Relaxed structures: NaGeP

One point defect at a time was put into NaGeP: Ge-on-P antisite; Ge vacancy; Kr interstitial. The perfect cell has 72 atoms. Its lattice was held, and the atoms relaxed.

NaGeP (P3m1), relaxed in r2SCAN:
{"group": "P3m1", "cell": {"a": 3.637, "c": 5.686}, "sites": [["Ge", "1b", "1/3", "2/3", 0.5737], ["Na", "1a", 0, 0, 0.9991], ["P", "1c", "2/3", "1/3", 0.3685]]}

NaGeP (P3m1), relaxed in r2SCAN+D3(BJ)-ATM:
{"group": "P3m1", "cell": {"a": 3.62, "c": 5.627}, "sites": [["Ge", "1b", "1/3", "2/3", 0.5753], ["Na", "1a", 0, 0, 0.9982], ["P", "1c", "2/3", "1/3", 0.3679]]}

A neutral Ge-on-P antisite in NaGeP (P3m1), 72-atom cell, spin-polarized, relaxed in r2SCAN:
{"group": "R3", "cell": {"a": 12.599, "c": 34.116}, "sites": [["Ge", "3a", 0, 0, 0.7668], ["Ge", "9b", 0.0002, 0.3334, 0.0711], ["Ge", "9b", 0.0004, 0.8334, 0.2377], ["Ge", "9b", 0.0004, 0.3335, 0.2377], ["Ge", "9b", 0.0015, 0.837, 0.0711], ["Ge", "9b", 0.1557, 0.6667, 0.4042], ["Ge", "9b", 0.1644, 0.163, 0.4045], ["Ge", "9b", 0.1662, 0.1659, 0.5717], ["Ge", "9b", 0.1664, 0.6668, 0.5707], ["Na", "9b", 0, 0.1697, 0.8325], ["Na", "9b", 0.0001, 0.6667, 0.8332], ["Na", "9b", 0.0001, 0.1669, 0.6682], ["Na", "9b", 0.0007, 0.1667, 0.3337], ["Na", "9b", 0.0012, 0.1669, 0.167], ["Na", "9b", 0.0023, 0.669, 0.0003], ["Na", "9b", 0.1667, 0.0007, 0.0001], ["Na", "9b", 0.1668, 0.0013, 0.5005], ["P", "3a", 0, 0, 0.1062], ["P", "3a", 0, 0, 0.2719], ["P", "3a", 0, 0, 0.4397], ["P", "3a", 0, 0, 0.6063], ["P", "3a", 0, 0, 0.9377], ["P", "9b", 0, 0.4998, 0.9389], ["P", "9b", 0.0001, 0.4999, 0.605], ["P", "9b", 0.0044, 0.5027, 0.1051], ["P", "9b", 0.1666, 0.3333, 0.1051], ["P", "9b", 0.1667, 0.3335, 0.6052], ["P", "9b", 0.1684, 0.8306, 0.7717]]}

A neutral Ge-on-P antisite in NaGeP (P3m1), 72-atom cell, spin-polarized, relaxed in PBEsol:
{"group": "R3", "cell": {"a": 12.516, "c": 34.25}, "sites": [["Ge", "3a", 0, 0, 0.0661], ["Ge", "9b", 0, 0.8327, 0.9294], ["Ge", "9b", 0.0001, 0.3335, 0.0957], ["Ge", "9b", 0.0001, 0.3338, 0.9291], ["Ge", "9b", 0.0001, 0.8218, 0.0962], ["Ge", "9b", 0.0004, 0.8342, 0.2618], ["Ge", "9b", 0.0015, 0.8375, 0.4289], ["Ge", "9b", 0.1642, 0.1626, 0.7624], ["Ge", "9b", 0.1668, 0.6671, 0.2624], ["Na", "9b", 0, 0.6644, 0.1663], ["Na", "9b", 0, 0.1669, 0.1651], ["Na", "9b", 0.0002, 0.6668, 0.6668], ["Na", "9b", 0.0008, 0.1669, 0.8331], ["Na", "9b", 0.0013, 0.167, 0.3328], ["Na", "9b", 0.1644, 0.4977, 0.6675], ["Na", "9b", 0.1667, 0.0008, 0.4995], ["Na", "9b", 0.167, 0.0012, 0.6664], ["P", "3a", 0, 0, 0.2269], ["P", "3a", 0, 0, 0.3933], ["P", "3a", 0, 0, 0.5614], ["P", "3a", 0, 0, 0.7268], ["P", "3a", 0, 0, 0.8957], ["P", "9b", 0, 0.4998, 0.2282], ["P", "9b", 0.0001, 0.4998, 0.5613], ["P", "9b", 0.0046, 0.5029, 0.3949], ["P", "9b", 0.1665, 0.3334, 0.2276], ["P", "9b", 0.1665, 0.8332, 0.3949], ["P", "9b", 0.1684, 0.8305, 0.0615]]}

A neutral Ge-on-P antisite in NaGeP (P3m1), 72-atom cell, spin-polarized, relaxed in r2SCAN+D3(BJ)-ATM:
{"group": "R3", "cell": {"a": 12.542, "c": 33.76}, "sites": [["Ge", "3a", 0, 0, 0.7671], ["Ge", "9b", 0.0003, 0.3333, 0.0709], ["Ge", "9b", 0.0005, 0.8334, 0.2375], ["Ge", "9b", 0.0005, 0.3335, 0.2375], ["Ge", "9b", 0.0016, 0.837, 0.0708], ["Ge", "9b", 0.1558, 0.6668, 0.4039], ["Ge", "9b", 0.1644, 0.1629, 0.4043], ["Ge", "9b", 0.1662, 0.1659, 0.5714], ["Ge", "9b", 0.1664, 0.6668, 0.5704], ["Na", "9b", 0, 0.664, 0.6671], ["Na", "9b", 0.0001, 0.1696, 0.8326], ["Na", "9b", 0.0001, 0.6667, 0.1667], ["Na", "9b", 0.0001, 0.1668, 0.6684], ["Na", "9b", 0.0007, 0.1668, 0.3338], ["Na", "9b", 0.0012, 0.1669, 0.1671], ["Na", "9b", 0.1668, 0.0008, 0.0003], ["Na", "9b", 0.1669, 0.0013, 0.5007], ["P", "3a", 0, 0, 0.1063], ["P", "3a", 0, 0, 0.272], ["P", "3a", 0, 0, 0.4398], ["P", "3a", 0, 0, 0.6065], ["P", "3a", 0, 0, 0.9378], ["P", "9b", 0.0002, 0.4999, 0.6051], ["P", "9b", 0.0045, 0.5027, 0.1052], ["P", "9b", 0.1665, 0.3333, 0.2724], ["P", "9b", 0.1667, 0.3333, 0.1052], ["P", "9b", 0.1667, 0.3335, 0.6053], ["P", "9b", 0.1684, 0.8306, 0.7718]]}

A neutral Ge vacancy in NaGeP (P3m1), 72-atom cell, relaxed in r2SCAN:
{"group": "R3", "cell": {"a": 12.599, "c": 34.116}, "sites": [["Ge", "3a", 0, 0, 0.0707], ["Ge", "3a", 0, 0, 0.2367], ["Ge", "3a", 0, 0, 0.4043], ["Ge", "3a", 0, 0, 0.5699], ["Ge", "3a", 0, 0, 0.7387], ["Ge", "9b", 0.0006, 0.5005, 0.7377], ["Ge", "9b", 0.0011, 0.5, 0.4051], ["Ge", "9b", 0.0022, 0.499, 0.5717], ["Ge", "9b", 0.1655, 0.8321, 0.2379], ["Ge", "9b", 0.1657, 0.3355, 0.5717], ["Ge", "9b", 0.1668, 0.3349, 0.4052], ["Na", "9b", 0.0001, 0.8383, 0.9973], ["Na", "9b", 0.0001, 0.3354, 0.8342], ["Na", "9b", 0.0013, 0.8332, 0.6668], ["Na", "9b", 0.0014, 0.8343, 0.5008], ["Na", "9b", 0.0022, 0.3352, 0.6646], ["Na", "9b", 0.1602, 0.6667, 0.5028], ["Na", "9b", 0.1663, 0.6679, 0.9999], ["Na", "9b", 0.1671, 0.1658, 0.1675], ["P", "9b", 0.0001, 0.6664, 0.7721], ["P", "9b", 0.0002, 0.1657, 0.7734], ["P", "9b", 0.0003, 0.1665, 0.1051], ["P", "9b", 0.001, 0.1651, 0.2714], ["P", "9b", 0.0011, 0.6668, 0.6051], ["P", "9b", 0.1647, 0, 0.9367], ["P", "9b", 0.1649, 0.0009, 0.6046], ["P", "9b", 0.1669, 0.4996, 0.1051]]}

A neutral Ge vacancy in NaGeP (P3m1), 72-atom cell, relaxed in PBEsol:
{"group": "R3", "cell": {"a": 12.516, "c": 34.25}, "sites": [["Ge", "3a", 0, 0, 0.0961], ["Ge", "3a", 0, 0, 0.4282], ["Ge", "3a", 0, 0, 0.5967], ["Ge", "3a", 0, 0, 0.7626], ["Ge", "3a", 0, 0, 0.9299], ["Ge", "9b", 0.0001, 0.5008, 0.2622], ["Ge", "9b", 0.0017, 0.5001, 0.095], ["Ge", "9b", 0.0026, 0.4993, 0.9286], ["Ge", "9b", 0.166, 0.3358, 0.9286], ["Ge", "9b", 0.1666, 0.3344, 0.095], ["Ge", "9b", 0.1667, 0.8326, 0.7625], ["Na", "9b", 0, 0.8279, 0.3304], ["Na", "9b", 0.0001, 0.8324, 0.8333], ["Na", "9b", 0.0003, 0.3282, 0.1691], ["Na", "9b", 0.0016, 0.8341, 0.9991], ["Na", "9b", 0.0022, 0.3335, 0.6659], ["Na", "9b", 0.1627, 0.1627, 0.1688], ["Na", "9b", 0.1661, 0.6669, 0.1664], ["Na", "9b", 0.1675, 0.1657, 0.6659], ["P", "9b", 0.0001, 0.1649, 0.5616], ["P", "9b", 0.0001, 0.6677, 0.2282], ["P", "9b", 0.0002, 0.6669, 0.7277], ["P", "9b", 0.0008, 0.1671, 0.7281], ["P", "9b", 0.1585, 0, 0.231], ["P", "9b", 0.1653, 0.0002, 0.8949], ["P", "9b", 0.1655, 0.0003, 0.3931], ["P", "9b", 0.1664, 0.0004, 0.0613]]}

A neutral Ge vacancy in NaGeP (P3m1), 72-atom cell, relaxed in r2SCAN+D3(BJ)-ATM:
{"group": "R3", "cell": {"a": 12.542, "c": 33.76}, "sites": [["Ge", "3a", 0, 0, 0.0705], ["Ge", "3a", 0, 0, 0.2367], ["Ge", "3a", 0, 0, 0.404], ["Ge", "3a", 0, 0, 0.5698], ["Ge", "3a", 0, 0, 0.7384], ["Ge", "9b", 0.0007, 0.5007, 0.7374], ["Ge", "9b", 0.0011, 0.5, 0.4048], ["Ge", "9b", 0.0019, 0.499, 0.5713], ["Ge", "9b", 0.1656, 0.3353, 0.5713], ["Ge", "9b", 0.1656, 0.8322, 0.2377], ["Ge", "9b", 0.1667, 0.335, 0.4049], ["Na", "9b", 0.0001, 0.3355, 0.8342], ["Na", "9b", 0.0009, 0.8331, 0.667], ["Na", "9b", 0.0016, 0.8342, 0.5009], ["Na", "9b", 0.0034, 0.3364, 0.6647], ["Na", "9b", 0.1616, 0.6667, 0.5033], ["Na", "9b", 0.1619, 0.1619, 0.9976], ["Na", "9b", 0.1659, 0.6674, 0.0001], ["Na", "9b", 0.1673, 0.1659, 0.1677], ["P", "9b", 0.0001, 0.6665, 0.7722], ["P", "9b", 0.0002, 0.1657, 0.7736], ["P", "9b", 0.0004, 0.1665, 0.1053], ["P", "9b", 0.0008, 0.1653, 0.2716], ["P", "9b", 0.0012, 0.6668, 0.6052], ["P", "9b", 0.1626, 0, 0.936], ["P", "9b", 0.1651, 0.0008, 0.6049], ["P", "9b", 0.1669, 0.4996, 0.1052]]}

A neutral Kr interstitial in NaGeP (P3m1), 72-atom cell, relaxed in r2SCAN:
{"group": "R3", "cell": {"a": 12.599, "c": 34.116}, "sites": [["Ge", "9b", 0, 0.3334, 0.572], ["Ge", "9b", 0.001, 0.8355, 0.2404], ["Ge", "9b", 0.0014, 0.8321, 0.7394], ["Ge", "9b", 0.0014, 0.8308, 0.4042], ["Ge", "9b", 0.0037, 0.3334, 0.0741], ["Ge", "9b", 0.1421, 0.6667, 0.2325], ["Ge", "9b", 0.1651, 0.1641, 0.9069], ["Ge", "9b", 0.1671, 0.1647, 0.073], ["Kr", "3a", 0, 0, 0.651], ["Na", "9b", 0.0001, 0.2079, 0.6718], ["Na", "9b", 0.0005, 0.6696, 0.6678], ["Na", "9b", 0.0011, 0.659, 0.5001], ["Na", "9b", 0.0042, 0.1691, 0.1692], ["Na", "9b", 0.0066, 0.165, 0.0022], ["Na", "9b", 0.1624, 0.0006, 0.4985], ["Na", "9b", 0.1653, 0.0062, 0.335], ["Na", "9b", 0.1681, 0.0036, 0.8353], ["P", "3a", 0, 0, 0.1076], ["P", "3a", 0, 0, 0.2756], ["P", "3a", 0, 0, 0.4359], ["P", "3a", 0, 0, 0.5585], ["P", "3a", 0, 0, 0.7727], ["P", "3a", 0, 0, 0.9422], ["P", "9b", 0.0003, 0.4998, 0.6068], ["P", "9b", 0.001, 0.5006, 0.1069], ["P", "9b", 0.0015, 0.4996, 0.2735], ["P", "9b", 0.1636, 0.8299, 0.1067], ["P", "9b", 0.1653, 0.3343, 0.7744], ["P", "9b", 0.1664, 0.3353, 0.2736]]}

A neutral Kr interstitial in NaGeP (P3m1), 72-atom cell, relaxed in PBEsol:
{"group": "R3", "cell": {"a": 12.516, "c": 34.25}, "sites": [["Ge", "9b", 0.0002, 0.3374, 0.0926], ["Ge", "9b", 0.0002, 0.3335, 0.9281], ["Ge", "9b", 0.0016, 0.8362, 0.9266], ["Ge", "9b", 0.0025, 0.8354, 0.7604], ["Ge", "9b", 0.1408, 0.6667, 0.9339], ["Ge", "9b", 0.1639, 0.6681, 0.096], ["Ge", "9b", 0.1658, 0.1642, 0.5931], ["Ge", "9b", 0.1659, 0.6682, 0.761], ["Kr", "3a", 0, 0, 0.1838], ["Na", "9b", 0.0003, 0.163, 0.3349], ["Na", "9b", 0.0029, 0.6672, 0.8322], ["Na", "9b", 0.0039, 0.1681, 0.998], ["Na", "9b", 0.0069, 0.1654, 0.4983], ["Na", "9b", 0.0091, 0.6746, 0.6664], ["Na", "9b", 0.1249, 0.4582, 0.8279], ["Na", "9b", 0.1652, 0.0074, 0.831], ["Na", "9b", 0.1686, 0.4976, 0.3308], ["P", "3a", 0, 0, 0.0606], ["P", "3a", 0, 0, 0.2754], ["P", "3a", 0, 0, 0.3973], ["P", "3a", 0, 0, 0.5576], ["P", "3a", 0, 0, 0.7255], ["P", "3a", 0, 0, 0.8909], ["P", "9b", 0.0004, 0.504, 0.0597], ["P", "9b", 0.0006, 0.4985, 0.3923], ["P", "9b", 0.0018, 0.4994, 0.8927], ["P", "9b", 0.1659, 0.3347, 0.8928], ["P", "9b", 0.1665, 0.3337, 0.56], ["P", "9b", 0.1666, 0.8327, 0.0598]]}

A neutral Kr interstitial in NaGeP (P3m1), 72-atom cell, relaxed in r2SCAN+D3(BJ)-ATM:
{"group": "R3", "cell": {"a": 12.542, "c": 33.76}, "sites": [["Ge", "9b", 0, 0.8087, 0.5656], ["Ge", "9b", 0.0001, 0.3331, 0.5717], ["Ge", "9b", 0.0011, 0.8355, 0.2401], ["Ge", "9b", 0.0014, 0.8306, 0.404], ["Ge", "9b", 0.0014, 0.8322, 0.7391], ["Ge", "9b", 0.0042, 0.3336, 0.0739], ["Ge", "9b", 0.1652, 0.1641, 0.9066], ["Ge", "9b", 0.1671, 0.1647, 0.0728], ["Kr", "3a", 0, 0, 0.651], ["Na", "9b", 0, 0.2073, 0.672], ["Na", "9b", 0.0006, 0.6693, 0.6679], ["Na", "9b", 0.0013, 0.6583, 0.5002], ["Na", "9b", 0.0042, 0.1689, 0.1693], ["Na", "9b", 0.0062, 0.1652, 0.0024], ["Na", "9b", 0.1631, 0.0006, 0.4986], ["Na", "9b", 0.1654, 0.0057, 0.3352], ["Na", "9b", 0.168, 0.0036, 0.8355], ["P", "3a", 0, 0, 0.1078], ["P", "3a", 0, 0, 0.2757], ["P", "3a", 0, 0, 0.4359], ["P", "3a", 0, 0, 0.5582], ["P", "3a", 0, 0, 0.7728], ["P", "3a", 0, 0, 0.9423], ["P", "9b", 0.0003, 0.4997, 0.6068], ["P", "9b", 0.0009, 0.5006, 0.107], ["P", "9b", 0.0016, 0.4996, 0.2736], ["P", "9b", 0.1632, 0.8296, 0.107], ["P", "9b", 0.165, 0.3343, 0.7745], ["P", "9b", 0.1665, 0.3353, 0.2737]]}
